Computed properties of Ag4Pb2HfSnSe8 (C2)

Ag4Pb2HfSnSe8 was modelled from Ag2PbSnSe4 (I-4; itself made from CuGaSe2 by substitution) by replacing 50% of the Sn by Hf in an ordered pattern.

Method
We optimised the atoms and lattice with plane-wave PBE in VASP, keeping the symmetry. We then ran the hybrid HSE06@PBE (GPAW) on the result. For comparison we relaxed it with the machine-learned potential SevenNet-l3i5.

Computing times, on virtual CPUs of a shared server
Method | k-points | One run
PBE (VASP) | 4×4×3 | not given
r2SCAN (VASP) | 4×4×3 | not given
HSE06@PBE (GPAW) | 2×2×2 | 3.4 min on 6 CPUs
SevenNet-l3i5 | n/a | under 1 s on 1 CPU
One run is the wall time to compute the 16-atom cell from scratch, at fixed geometry with those k-points, plus any analysis of its bands, orbitals and charges, which differs between methods.

The HSE06@PBE k-mesh misses a band edge, which was reached by a step of 0.23 eV along the PBE bands. Spin-orbit coupling is left out of the properties listed below, though the crystal holds Pb. In PBE, the valence edge lies off the points of symmetry and was only roughly located, which at times puts the hole mass 10% or more off.

Structure
Monoclinic, C2 (No. 5), with a = 8.822 Å, b = 12.781 Å, c = 8.823 Å, β = 90.0°
Se 4c (0.239, 0.3869, 0.477), 4c (0.258, 0.3872, 0.017), 4c (0.016, 0.1178, 0.243), 4c (0.475, 0.1076, 0.264)
Ag 2b (0, 0.0012, 1/2), 2a (0, 0.5005, 0), 4c (0.251, 0.2501, 0.246)
Hf 2b (0, 0.4966, 1/2)
Sn 2a (0, 0.0024, 0)
Pb 4c (0.240, 0.7500, 0.254)

Properties
Band gap (eV): PBE gives 0.69, HSE06@PBE gives 1.28
Formation energy (eV/atom): PBE gives −0.422, SevenNet-l3i5 gives −0.436
Volume per atom (Å³): PBE gives 31.09, SevenNet-l3i5 gives 31.30
Harmonic-mean electron mass (m_e): PBE gives 0.605
Harmonic-mean hole mass (m_e): PBE gives 0.75

In PBE the gap is indirect; the valence edge is mainly Se p; the conduction edge is mainly Se p and Sn s.

Stability
At 0 K, SevenNet-l3i5 finds almost no stiffness against one strain.